Relaxed structures: InGaAl4Sb6

In InGaAl4Sb6, one In atom in 4 was replaced by Hg, Tl or Pb. All runs used one cell of 48 atoms, in which the atoms and the lattice relaxed.

InGaAl4Sb6 (Pm), relaxed in r2SCAN+rVV10:
{"group": "Pm", "cell": {"a": 7.607, "b": 4.387, "c": 10.75, "beta": 90.05}, "sites": [["Al", "1a", 0.3369, 0, 0.6717], ["Al", "1a", 0.9971, 0, 0.9946], ["Al", "1b", 0.5025, 0.5, 0.0008], ["Al", "1b", 0.8312, 0.5, 0.6648], ["Ga", "1a", 0.6662, 0, 0.3335], ["In", "1b", 0.167, 0.5, 0.3347], ["Sb", "1a", 0.3347, 0, 0.9209], ["Sb", "1a", 0.6666, 0, 0.5811], ["Sb", "1a", 0.9865, 0, 0.2417], ["Sb", "1b", 0.1679, 0.5, 0.5953], ["Sb", "1b", 0.5123, 0.5, 0.2483], ["Sb", "1b", 0.831, 0.5, 0.9127]]}

Hg substituting for In in InGaAl4Sb6 (Pm), 1 in 4, relaxed in r2SCAN:
48
Lattice="-7.6378 -8.777 0.003 -7.6378 8.777 0.003 7.6421 0 -10.8012" pbc="T T T"
Al -0.016 -4.387 -10.737
Al -7.663 0.006 -10.744
Al -0.016 -0.002 -10.737
Al -0.025 4.383 -10.747
Sb 2.564 -4.396 -9.951
Sb 2.564 0.007 -9.951
Sb -1.291 -2.194 -9.855
Sb -5.084 -0.006 -9.938
Sb 2.553 4.394 -9.941
Sb -1.287 6.583 -9.852
Sb -1.29 -6.578 -9.848
Sb -1.29 2.19 -9.848
Al 2.566 -0.015 -7.261
Al -5.071 4.404 -7.258
Al -1.288 -6.581 -7.172
Al -5.061 -4.393 -7.246
Al -1.267 -2.194 -7.178
Al -5.061 0.004 -7.246
Al -1.288 2.193 -7.172
Al -1.292 6.583 -7.178
Sb -6.357 -2.194 -6.424
Sb 1.285 -2.194 -6.433
Sb -6.355 2.201 -6.421
Sb 1.283 2.187 -6.424
Sb -2.543 -4.384 -6.268
Sb -10.189 0 -6.271
Sb -2.543 -0.004 -6.268
Sb -2.551 4.389 -6.274
Hg -6.325 6.583 -3.67
In -6.367 -6.625 -3.607
Ga -2.53 -4.399 -3.59
In -6.352 -2.194 -3.613
Ga -10.184 -0.024 -3.594
Ga -2.53 0.011 -3.59
In -6.367 2.237 -3.607
Ga -2.546 4.413 -3.597
Sb -11.392 -2.194 -2.679
Sb -3.719 -2.194 -2.676
Sb -11.365 2.178 -2.676
Sb -3.727 2.21 -2.679
Sb -7.736 -4.4 -2.607
Sb -0.096 -0.054 -2.607
Sb -7.736 0.011 -2.607
Sb -7.734 4.443 -2.604
Al -11.436 -2.194 -0.017
Al -3.8 -2.194 -0.004
Al -11.438 2.184 -0.004
Al -3.801 2.205 -0.007

Hg substituting for In in InGaAl4Sb6 (Pm), 1 in 4, relaxed in PBEsol:
48
Lattice="-7.6072 -8.7423 -0.0007 -7.6072 8.7423 -0.0007 7.6062 0 -10.7553" pbc="T T T"
Al -0.03 -8.735 -10.706
Al -0.019 -4.369 -10.694
Al -0.019 -0.002 -10.694
Al -0.03 4.364 -10.706
Sb 2.551 -4.379 -9.912
Sb -5.069 -0.007 -9.902
Sb 2.551 0.008 -9.912
Sb 2.538 4.378 -9.901
Sb -1.29 -6.551 -9.809
Sb -1.291 -2.186 -9.817
Sb -1.29 2.18 -9.809
Sb -1.285 6.557 -9.814
Al -5.042 -4.375 -7.22
Al -1.266 -2.186 -7.15
Al -5.042 0.004 -7.22
Al 2.555 -0.016 -7.233
Al -5.052 4.387 -7.233
Al -1.286 -6.555 -7.143
Al -1.286 2.184 -7.143
Al -1.291 6.557 -7.149
Sb -6.335 -2.186 -6.4
Sb 1.277 -2.186 -6.399
Sb -6.332 2.193 -6.396
Sb 1.275 2.178 -6.395
Sb -2.536 -4.366 -6.242
Sb -10.152 0 -6.249
Sb -2.536 -0.005 -6.242
Sb -2.545 4.371 -6.248
Hg -6.305 6.557 -3.659
In -6.344 -6.6 -3.595
Ga -2.524 -4.384 -3.577
In -6.328 -2.186 -3.602
Ga -10.146 -0.027 -3.586
Ga -2.524 0.013 -3.577
In -6.344 2.229 -3.595
Ga -2.539 4.398 -3.585
Sb -11.359 -2.186 -2.679
Sb -3.705 -2.186 -2.67
Sb -11.323 2.168 -2.674
Sb -3.715 2.204 -2.673
Sb -7.706 -4.383 -2.602
Sb -0.096 -0.061 -2.601
Sb -7.706 0.012 -2.602
Sb -7.703 4.432 -2.602
Al -11.389 -2.186 -0.026
Al -3.783 -2.186 -0.007
Al -11.392 2.173 -0.012
Al -3.785 2.198 -0.011

Hg substituting for In in InGaAl4Sb6 (Pm), 1 in 4, relaxed in r2SCAN+rVV10:
48
Lattice="-7.6095 -8.7427 0.0026 -7.6095 8.7427 0.0026 7.6132 0 -10.7602" pbc="T T T"
Al -0.015 -4.37 -10.696
Al -7.634 0.006 -10.704
Al -0.015 -0.002 -10.696
Al -0.025 4.366 -10.706
Sb 2.555 -4.379 -9.915
Sb -5.066 -0.006 -9.902
Sb 2.555 0.007 -9.915
Sb 2.544 4.377 -9.904
Sb -1.286 -6.552 -9.81
Sb -1.288 -2.186 -9.817
Sb -1.286 2.181 -9.81
Sb -1.282 6.557 -9.814
Al -5.041 -4.375 -7.219
Al -5.041 0.004 -7.219
Al 2.558 -0.015 -7.234
Al -5.051 4.387 -7.231
Al -1.284 -6.556 -7.143
Al -1.263 -2.186 -7.149
Al -1.284 2.184 -7.143
Al -1.288 6.557 -7.148
Sb -6.334 -2.186 -6.4
Sb 1.28 -2.186 -6.407
Sb -6.331 2.193 -6.397
Sb 1.278 2.179 -6.399
Sb -2.534 -4.367 -6.241
Sb -10.152 0 -6.245
Sb -2.534 -0.005 -6.241
Sb -2.542 4.372 -6.247
Hg -6.303 6.557 -3.658
In -6.344 -6.601 -3.595
Ga -2.523 -4.382 -3.577
In -6.329 -2.186 -3.601
Ga -10.147 -0.025 -3.581
Ga -2.523 0.011 -3.577
In -6.344 2.229 -3.595
Ga -2.538 4.396 -3.584
Sb -11.353 -2.186 -2.673
Sb -3.705 -2.186 -2.668
Sb -11.323 2.169 -2.669
Sb -3.714 2.202 -2.671
Sb -7.708 -4.383 -2.599
Sb -0.097 -0.056 -2.599
Sb -7.708 0.012 -2.599
Sb -7.707 4.428 -2.596
Al -11.394 -2.186 -0.02
Al -3.785 -2.186 -0.005
Al -11.395 2.175 -0.007
Al -3.786 2.197 -0.009

Tl substituting for In in InGaAl4Sb6 (Pm), 1 in 4, relaxed in r2SCAN:
48
Lattice="-7.6416 -8.8121 -0.0023 -7.6416 8.8121 -0.0023 7.6384 0 -10.7951" pbc="T T T"
Al -0.025 -4.406 -10.739
Al -7.671 0.004 -10.733
Al -0.025 0 -10.739
Al -0.03 4.402 -10.731
Sb -1.296 -6.604 -9.852
Sb 2.557 -4.409 -9.946
Sb -1.293 -2.203 -9.856
Sb -5.089 -0.001 -9.944
Sb 2.557 0.003 -9.946
Sb -1.296 2.198 -9.852
Sb 2.553 4.407 -9.941
Sb -1.295 6.609 -9.856
Al -5.071 -4.406 -7.254
Al -5.071 0 -7.254
Al 2.574 0.004 -7.258
Al -5.068 4.402 -7.26
Al -1.293 -6.607 -7.178
Al -1.294 -2.203 -7.183
Al -1.293 2.201 -7.178
Al -1.291 6.609 -7.182
Sb 1.283 -2.203 -6.463
Sb -6.362 -2.203 -6.429
Sb -6.362 2.204 -6.43
Sb 1.28 2.202 -6.428
Sb -2.551 -4.405 -6.276
Sb -10.19 0 -6.281
Sb -2.551 -0.001 -6.276
Sb -2.549 4.406 -6.279
In -6.365 -6.61 -3.617
Ga -2.561 -4.409 -3.6
In -6.365 -2.203 -3.616
Ga -10.181 0.003 -3.605
Ga -2.561 0.003 -3.6
In -6.365 2.204 -3.617
Ga -2.54 4.403 -3.603
Tl -6.363 6.609 -3.612
Sb -11.332 -2.203 -2.672
Sb -3.729 -2.203 -2.679
Sb -11.372 2.196 -2.683
Sb -3.73 2.21 -2.68
Sb -7.737 -4.406 -2.612
Sb -7.737 0 -2.612
Sb -0.125 0.028 -2.596
Sb -7.767 4.378 -2.598
Al -11.442 -2.203 -0.006
Al -3.803 -2.203 -0.009
Al -11.444 2.199 -0.013
Al -3.802 2.207 -0.011

Tl substituting for In in InGaAl4Sb6 (Pm), 1 in 4, relaxed in PBEsol:
48
Lattice="-7.6104 -8.7818 -0.0062 -7.6104 8.7818 -0.0062 7.6016 0 -10.749" pbc="T T T"
Al -0.03 -4.39 -10.697
Al -7.645 0.004 -10.694
Al -0.03 0 -10.697
Al -0.035 4.387 -10.688
Sb 2.541 -4.394 -9.907
Sb -5.073 -0.001 -9.909
Sb 2.541 0.003 -9.907
Sb 2.537 4.392 -9.903
Sb -1.297 -6.581 -9.814
Sb -1.293 -2.195 -9.818
Sb -1.297 2.19 -9.814
Sb -1.295 6.586 -9.819
Al -5.052 -4.391 -7.228
Al -1.292 -2.195 -7.153
Al -5.052 0 -7.228
Al 2.562 0.004 -7.228
Al -5.049 4.387 -7.235
Al -1.289 6.586 -7.153
Al -1.291 -6.584 -7.149
Al -1.291 2.193 -7.149
Sb -6.338 -2.195 -6.405
Sb 1.275 -2.195 -6.432
Sb -6.338 2.196 -6.407
Sb 1.272 2.195 -6.4
Sb -2.544 -4.39 -6.251
Sb -10.152 0 -6.261
Sb -2.544 -0.001 -6.251
Sb -2.541 4.391 -6.255
In -6.341 -6.587 -3.606
Ga -2.555 -4.394 -3.589
In -6.341 -2.195 -3.604
Ga -10.143 0.003 -3.599
Ga -2.555 0.003 -3.589
In -6.341 2.196 -3.606
Ga -2.533 4.388 -3.592
Tl -6.34 6.586 -3.599
Sb -11.288 -2.195 -2.671
Sb -3.716 -2.195 -2.672
Sb -11.327 2.188 -2.681
Sb -3.717 2.203 -2.675
Sb -7.707 -4.391 -2.607
Sb -7.707 0 -2.607
Sb -0.127 0.028 -2.587
Sb -7.738 4.363 -2.594
Al -11.395 -2.195 -0.013
Al -3.788 -2.195 -0.011
Al -11.397 2.192 -0.02
Al -3.786 2.199 -0.014

Tl substituting for In in InGaAl4Sb6 (Pm), 1 in 4, relaxed in r2SCAN+rVV10:
48
Lattice="-7.6127 -8.7789 -0.0028 -7.6127 8.7789 -0.0028 7.6088 0 -10.7538" pbc="T T T"
Al -0.025 -4.389 -10.698
Al -7.643 0.004 -10.693
Al -0.025 0 -10.698
Al -0.03 4.386 -10.69
Sb 2.546 -4.393 -9.91
Sb -5.07 -0.001 -9.908
Sb 2.546 0.003 -9.91
Sb 2.543 4.39 -9.905
Sb -1.293 -6.579 -9.814
Sb -1.289 -2.195 -9.818
Sb -1.293 2.19 -9.814
Sb -1.291 6.584 -9.818
Al -5.051 -4.389 -7.227
Al -1.289 -2.195 -7.153
Al -5.051 0 -7.227
Al 2.565 0.004 -7.23
Al -5.047 4.385 -7.233
Al -1.287 6.584 -7.153
Al -1.289 -6.582 -7.149
Al -1.289 2.193 -7.149
Sb -6.337 -2.195 -6.405
Sb 1.278 -2.195 -6.436
Sb -6.337 2.195 -6.406
Sb 1.275 2.194 -6.404
Sb -10.152 0 -6.255
Sb -2.539 4.39 -6.253
Sb -2.542 -4.388 -6.25
Sb -2.542 -0.001 -6.25
In -6.341 -6.585 -3.605
Ga -2.553 -4.392 -3.587
In -6.341 -2.195 -3.603
Ga -10.144 0.003 -3.593
Ga -2.553 0.003 -3.587
In -6.341 2.196 -3.605
Ga -2.531 4.386 -3.59
Tl -6.339 6.584 -3.599
Sb -11.29 -2.195 -2.665
Sb -3.715 -2.195 -2.671
Sb -11.329 2.187 -2.675
Sb -3.716 2.202 -2.673
Sb -7.709 -4.39 -2.603
Sb -7.709 0 -2.603
Sb -0.126 0.027 -2.587
Sb -7.738 4.363 -2.59
Al -11.399 -2.195 -0.009
Al -3.789 -2.195 -0.01
Al -11.4 2.191 -0.015
Al -3.787 2.198 -0.012

Pb substituting for In in InGaAl4Sb6 (Pm), 1 in 4, relaxed in r2SCAN:
48
Lattice="-7.6626 -8.8155 -0.0051 -7.6626 8.8155 -0.0051 7.6554 0 -10.8285" pbc="T T T"
Al -0.025 -4.412 -10.777
Al -3.812 -2.204 -10.814
Al -0.025 0.004 -10.777
Al -7.699 0.006 -10.75
Al -0.036 4.402 -10.744
Sb 2.566 -4.422 -9.997
Sb -5.107 0.001 -9.971
Sb 2.566 0.014 -9.997
Sb 2.555 4.407 -9.965
Sb -1.306 -6.601 -9.873
Sb -1.293 -2.204 -9.894
Sb -1.306 2.194 -9.873
Sb -1.307 6.612 -9.882
Al -5.095 -4.41 -7.274
Al -5.095 0.002 -7.274
Al 2.582 0.02 -7.311
Al -5.081 4.388 -7.316
Al -1.306 -6.609 -7.195
Al -1.328 -2.204 -7.225
Al -1.306 2.202 -7.195
Al -1.299 6.612 -7.204
Sb 1.262 -2.204 -6.637
Sb -6.387 -2.204 -6.447
Sb -6.39 2.209 -6.449
Sb 1.273 2.198 -6.444
Sb -2.568 -4.408 -6.291
Sb -10.229 -0.005 -6.302
Sb -2.568 0 -6.291
Sb -2.567 4.413 -6.297
Pb -6.351 6.612 -3.676
In -6.375 -6.629 -3.629
Ga -2.589 -4.409 -3.61
In -6.388 -2.204 -3.625
Ga -10.186 0.01 -3.619
Ga -2.589 0.001 -3.61
In -6.375 2.221 -3.629
Ga -2.523 4.398 -3.614
Sb -3.751 -2.204 -2.682
Sb -11.401 2.184 -2.697
Sb -3.738 2.224 -2.692
Sb -7.743 -4.421 -2.622
Sb -11.276 -2.204 -2.63
Sb -7.743 0.013 -2.622
Sb -0.165 0.053 -2.571
Sb -7.828 4.355 -2.576
Al -3.812 -2.204 -0.008
Al -11.466 2.192 -0.024
Al -3.804 2.216 -0.019

Pb substituting for In in InGaAl4Sb6 (Pm), 1 in 4, relaxed in PBEsol:
48
Lattice="-7.633 -8.7958 -0.0063 -7.633 8.7958 -0.0063 7.6241 0 -10.7759" pbc="T T T"
Al -3.802 -2.199 -10.771
Al -0.029 -4.4 -10.722
Al -7.669 0.006 -10.7
Al -0.029 0.002 -10.722
Al -0.036 4.392 -10.694
Sb 2.551 -4.408 -9.944
Sb -5.087 0.002 -9.93
Sb 2.551 0.01 -9.944
Sb 2.546 4.396 -9.924
Sb -1.301 -6.588 -9.829
Sb -1.294 -2.199 -9.844
Sb -1.301 2.19 -9.829
Sb -1.303 6.597 -9.839
Al 2.577 0.022 -7.266
Al -5.056 4.375 -7.273
Al -1.299 -6.594 -7.161
Al -5.071 -4.398 -7.243
Al -1.321 -2.199 -7.182
Al -5.071 0 -7.243
Al -1.299 2.197 -7.161
Al -1.29 6.597 -7.17
Sb 1.27 -2.199 -6.574
Sb -6.357 -2.199 -6.416
Sb -6.362 2.2 -6.421
Sb 1.271 2.198 -6.415
Sb -2.557 -4.399 -6.262
Sb -10.184 -0.005 -6.276
Sb -2.557 0.001 -6.262
Sb -2.551 4.403 -6.27
In -6.349 -6.599 -3.614
Ga -2.586 -4.395 -3.597
In -6.366 -2.199 -3.608
Ga -10.155 0.016 -3.61
Ga -2.586 -0.003 -3.597
In -6.349 2.202 -3.614
Ga -2.522 4.382 -3.603
Pb -6.346 6.597 -3.639
Sb -3.738 -2.199 -2.671
Sb -11.355 2.186 -2.688
Sb -3.722 2.212 -2.682
Sb -7.723 -4.406 -2.612
Sb -11.241 -2.199 -2.644
Sb -7.723 0.008 -2.612
Sb -0.167 0.068 -2.567
Sb -7.8 4.33 -2.573
Al -3.8 -2.199 -0.006
Al -11.424 2.192 -0.024
Al -3.791 2.206 -0.018

Pb substituting for In in InGaAl4Sb6 (Pm), 1 in 4, relaxed in r2SCAN+rVV10:
48
Lattice="-7.6329 -8.7779 -0.0069 -7.6329 8.7779 -0.0069 7.6232 0 -10.7864" pbc="T T T"
Al -3.801 -2.194 -10.772
Al -0.027 -4.394 -10.736
Al -7.67 0.004 -10.711
Al -0.027 0.005 -10.736
Al -0.037 4.385 -10.704
Sb 2.555 -4.404 -9.962
Sb 2.555 0.015 -9.962
Sb -1.29 -2.194 -9.857
Sb -5.09 0.002 -9.935
Sb 2.543 4.387 -9.928
Sb -1.303 -6.574 -9.835
Sb -1.303 2.185 -9.835
Sb -1.305 6.583 -9.843
Al 2.57 0.021 -7.285
Al -5.063 4.368 -7.292
Al -1.305 -6.582 -7.165
Al -5.077 -4.392 -7.247
Al -1.33 -2.194 -7.197
Al -5.077 0.003 -7.247
Al -1.305 2.193 -7.165
Al -1.297 6.583 -7.175
Sb 1.249 -2.194 -6.622
Sb -6.365 -2.194 -6.423
Sb -6.369 2.2 -6.425
Sb 1.264 2.189 -6.418
Sb -2.562 -4.39 -6.265
Sb -10.194 -0.006 -6.277
Sb -2.562 0.001 -6.265
Sb -2.561 4.395 -6.271
Pb -6.318 6.583 -3.675
In -6.35 -6.606 -3.617
Ga -2.58 -4.389 -3.598
In -6.364 -2.194 -3.614
Ga -10.146 0.009 -3.608
Ga -2.58 0 -3.598
In -6.35 2.217 -3.617
Ga -2.513 4.38 -3.601
Sb -3.738 -2.194 -2.674
Sb -11.356 2.174 -2.693
Sb -3.723 2.215 -2.686
Sb -7.713 -4.404 -2.615
Sb -11.23 -2.194 -2.618
Sb -7.713 0.015 -2.615
Sb -0.165 0.045 -2.562
Sb -7.798 4.344 -2.569
Al -3.797 -2.194 -0.01
Al -11.42 2.182 -0.03
Al -3.787 2.207 -0.023
